Relaxed structures: MgMoO4

In MgMoO4, one Mo atom in 4 (site 2 of 2) was replaced by Mn, Sn or Sb. All runs used one cell of 24 atoms, in which the atoms and the lattice relaxed.

MgMoO4 (C2/m), relaxed in SOGGA11 (VASP):
{"group": "C2/m", "cell": {"a": 10.666, "b": 9.765, "c": 7.164, "beta": 104.96}, "sites": [["Mg", "4g", 0, 0.191, 0], ["Mg", "4i", 0.2053, 0, 0.3658], ["Mo", "4h", 0, 0.2553, 0.5], ["Mo", "4i", 0.226, 0.5, 0.0946], ["O", "4i", 0.1479, 0, 0.0393], ["O", "4i", 0.2117, 0, 0.6542], ["O", "8j", 0.042, 0.1585, 0.3096], ["O", "8j", 0.134, 0.3515, 0.0346], ["O", "8j", 0.1351, 0.3561, 0.5992]]}

Mn substituting for Mo (site 2 of 2) in MgMoO4 (C2/m), 1 in 4, spin-polarized, relaxed in r2SCAN (our DFT code):
24
Lattice="5.0746 -4.6467 -0.0113 5.0746 4.6467 -0.0113 -1.9396 0 6.6785" pbc="T T T"
O 6.339 -1.441 0.187
O 1.437 0 0.206
O 6.339 1.441 0.187
Mo 7.195 0 0.628
O 4.955 -3.248 2.016
O 4.955 3.248 2.016
Mg 1.402 0 2.389
O 7.427 0 2.363
O 2.908 -1.351 2.585
O 2.908 1.351 2.585
Mo 4.123 -2.337 3.335
Mo 4.123 2.337 3.335
O 5.341 -1.347 4.074
O 5.341 1.347 4.074
Mg 6.857 0 4.291
O 0.737 0 4.4
O 3.256 -3.214 4.642
O 3.256 3.214 4.642
Mn 1.003 0 6.029
O 1.735 -1.375 6.418
O 6.865 0 6.417
O 1.735 1.375 6.418
Mg 3.169 -3.002 6.657
Mg 3.169 3.002 6.657

Mn substituting for Mo (site 2 of 2) in MgMoO4 (C2/m), 1 in 4, spin-polarized, relaxed in PBEsol (our DFT code):
24
Lattice="5.0754 -4.6532 -0.0067 5.0754 4.6532 -0.0067 -1.9338 0 6.6857" pbc="T T T"
O 6.34 -1.44 0.19
O 1.434 0 0.209
O 6.34 1.44 0.19
Mo 7.199 0 0.634
O 4.961 -3.254 2.024
O 4.961 3.254 2.024
Mg 1.407 0 2.393
O 7.43 0 2.372
O 2.917 -1.351 2.592
O 2.917 1.351 2.592
Mo 4.128 -2.344 3.343
Mo 4.128 2.344 3.343
O 5.341 -1.349 4.085
O 5.341 1.349 4.085
Mg 6.859 0 4.302
O 0.739 0 4.406
O 3.259 -3.221 4.651
O 3.259 3.221 4.651
Mn 1.005 0 6.037
O 1.742 -1.377 6.429
O 6.875 0 6.434
O 1.742 1.377 6.429
Mg 3.173 -3.004 6.669
Mg 3.173 3.004 6.669

Mn substituting for Mo (site 2 of 2) in MgMoO4 (C2/m), 1 in 4, spin-polarized, relaxed in SOGGA11 (VASP):
24
Lattice="5.2562 -4.9074 0.0967 5.2562 4.9074 0.0967 -1.8665 0 6.8212" pbc="T T T"
O 1.479 0 0.263
O 6.531 -1.45 0.351
O 6.531 1.45 0.351
Mo 7.401 0 0.773
O 5.163 -3.374 2.219
O 5.163 3.374 2.219
Mg 1.568 0 2.54
O 7.612 0 2.506
O 3.109 -1.423 2.798
O 3.109 1.423 2.798
Mo 4.347 -2.412 3.513
Mo 4.347 2.412 3.513
O 5.578 -1.419 4.225
O 5.578 1.419 4.225
Mg 7.183 0 4.521
O 0.977 0 4.577
O 3.513 -3.356 4.81
O 3.513 3.356 4.81
Mn 1.169 0 6.212
O 1.885 -1.378 6.611
O 1.885 1.378 6.611
O 7.16 0 6.719
Mg 3.543 -3.201 6.917
Mg 3.543 3.201 6.917

Sn substituting for Mo (site 2 of 2) in MgMoO4 (C2/m), 1 in 4, spin-polarized, relaxed in r2SCAN (our DFT code):
24
Lattice="4.9285 -4.4491 -0.0191 5.2904 4.8467 -0.1461 -2.0462 -0.1701 6.7139" pbc="T T T"
Mg 5.469 3.234 -0.055
O 3.647 2.48 -0.016
O 6.35 1.355 0.166
Mo 7.259 -0.133 0.37
O 1.282 0.123 0.363
O 4.474 -3.097 1.958
O 7.482 -0.258 2.111
O 5.304 3.368 2.087
Mg 1.335 0.131 2.43
O 2.964 1.423 2.351
O 2.864 -1.093 2.984
Mo 4.257 2.325 3.122
Mo 3.98 -2.325 3.468
O 5.354 1.144 3.757
O 5.448 -1.456 4.097
Mg 6.942 -0.017 4.115
O 0.706 0.727 4.291
O 2.956 -3.304 4.568
O 3.591 3.155 4.569
O 6.741 0.241 6.193
Sn 0.917 0.574 6.286
O 4.007 -1.527 6.536
O 1.739 -1.215 6.538
Mg 2.672 -3.029 6.642

Sn substituting for Mo (site 2 of 2) in MgMoO4 (C2/m), 1 in 4, spin-polarized, relaxed in PBEsol (our DFT code):
24
Lattice="4.9139 -4.4213 -0.0219 5.3167 4.8628 -0.1396 -2.0467 -0.1721 6.7145" pbc="T T T"
Mg 5.475 3.253 -0.054
O 3.619 2.493 -0.02
O 6.351 1.362 0.171
Mo 7.282 -0.114 0.373
O 1.274 0.126 0.368
O 4.459 -3.067 1.964
O 7.504 -0.252 2.115
O 5.312 3.381 2.074
Mg 1.328 0.136 2.436
O 2.992 1.408 2.351
O 2.847 -1.082 3.005
Mo 4.263 2.348 3.117
Mo 3.991 -2.301 3.487
O 5.377 1.186 3.765
O 5.421 -1.349 4.078
Mg 6.96 0.029 4.116
O 0.687 0.758 4.281
O 2.949 -3.286 4.574
O 3.598 3.16 4.574
O 6.764 0.27 6.211
Sn 0.921 0.546 6.266
O 4.027 -1.512 6.513
Mg 2.657 -2.995 6.643
O 1.815 -1.17 6.576

Sb substituting for Mo (site 2 of 2) in MgMoO4 (C2/m), 1 in 4, spin-polarized, relaxed in r2SCAN (our DFT code):
24
Lattice="5.1007 -4.6719 -0.0701 5.1007 4.6719 -0.0701 -2.026 0 6.7982" pbc="T T T"
O 6.321 -1.429 0.078
O 6.321 1.429 0.078
O 1.339 0 0.284
Mo 7.219 0 0.518
O 4.921 -3.245 1.975
O 4.921 3.245 1.975
O 7.424 0 2.255
Mg 1.376 0 2.403
O 2.907 -1.366 2.656
O 2.907 1.366 2.656
Mo 4.14 -2.377 3.345
Mo 4.14 2.377 3.345
O 5.371 -1.377 4.062
O 5.371 1.377 4.062
O 0.646 0 4.242
Mg 6.873 0 4.232
O 3.28 -3.264 4.671
O 3.28 3.264 4.671
Sb 0.919 0 6.066
O 6.78 0 6.4
O 1.735 -1.585 6.633
O 1.735 1.585 6.633
Mg 3.075 -3.054 6.727
Mg 3.075 3.054 6.727

Sb substituting for Mo (site 2 of 2) in MgMoO4 (C2/m), 1 in 4, spin-polarized, relaxed in PBEsol (our DFT code):
24
Lattice="5.1255 -4.6529 -0.0754 5.1255 4.6529 -0.0754 -2.0428 0 6.8062" pbc="T T T"
Mg 5.135 -3.021 -0.074
Mg 5.135 3.021 -0.074
O 6.383 -1.421 0.09
O 6.383 1.421 0.09
O 1.329 0 0.296
Mo 7.289 0 0.526
O 4.948 -3.231 1.971
O 4.948 3.231 1.971
O 7.498 0 2.272
Mg 1.377 0 2.402
O 2.918 -1.36 2.653
O 2.918 1.36 2.653
Mo 4.156 -2.374 3.339
Mo 4.156 2.374 3.339
O 5.384 -1.367 4.047
O 5.384 1.367 4.047
O 0.591 0 4.248
Mg 6.899 0 4.237
O 3.292 -3.246 4.679
O 3.292 3.246 4.679
Sb 0.911 0 6.097
O 6.824 0 6.396
O 1.697 -1.621 6.587
O 1.697 1.621 6.587

Sb substituting for Mo (site 2 of 2) in MgMoO4 (C2/m), 1 in 4, spin-polarized, relaxed in SOGGA11 (VASP):
24
Lattice="5.3162 -4.8992 0.0505 5.3162 4.8992 0.0505 -1.9487 0 6.9602" pbc="T T T"
Mg 5.328 -3.111 0.063
Mg 5.328 3.111 0.063
O 6.624 -1.437 0.295
O 1.429 0 0.344
O 6.624 1.437 0.295
Mo 7.519 0 0.716
O 5.167 -3.347 2.218
O 5.167 3.347 2.218
O 7.694 0 2.455
Mg 1.485 0 2.56
O 3.124 -1.419 2.839
O 3.124 1.419 2.839
Mo 4.371 -2.412 3.536
Mo 4.371 2.412 3.536
O 5.615 -1.417 4.238
O 5.615 1.417 4.238
O 0.928 0 4.483
Mg 7.225 0 4.48
O 3.539 -3.366 4.835
O 3.539 3.366 4.835
Sb 1.16 0 6.343
O 1.999 -1.625 6.785
O 7.177 0 6.775
O 1.999 1.625 6.785
